Tetragonal ScVCd from first principles

The starting structure is that of Ti2Cd (I4/mmm), with Ti replaced by equal parts of Sc and V in one ordered arrangement.

Method
PBEsol: plane-wave DFT, gave the structure

Computing times, on virtual CPUs of a shared Intel Xeon (Granite Rapids) server
Method | k-points | One run
PBEsol | 13×13×13 | 2 min on 1 CPU
r2SCAN | 13×13×13 | 88 s on 1 CPU
One run is the wall time to compute the 3-atom cell from scratch, at fixed geometry with those k-points, plus any analysis of its bands, orbitals and charges, which differs between methods.

A machine-learned potential finds that this structure, once disturbed, distorts and gains at least 30 meV per atom. The density of states is a broadened average over interpolated bands, and can be 20% or more from the value at the Fermi level itself. The Fermi velocity is from interpolated bands, which at times puts it 10 to 20% too low.

Structure
The crystal is tetragonal (I4mm). Its primitive cell in fractional coordinates:
a, b, c = 2.836, 2.836, 7.004 Å; α, β, γ = 101.68°, 78.32°, 90°
Sc 0.3223 0.6777 0.3554
V 0.6699 0.3301 0.6602
Cd 0.0078 0.9922 0.9843

Stability
In PBEsol it is unstable against its elements.

Properties
Property | PBEsol
Formation energy (eV/atom) | 0.129
Volume per atom (Å³) | 17.99
Density of states at E_F (states/eV per atom) | 0.77
Mean Fermi velocity (10⁵ m/s) | 2.5

It has no band gap in PBEsol, and the states at the Fermi level are mainly V d and Sc d. The machine-learned potential SevenNet-l3i5 has no result, as it relaxes the parent to another structure.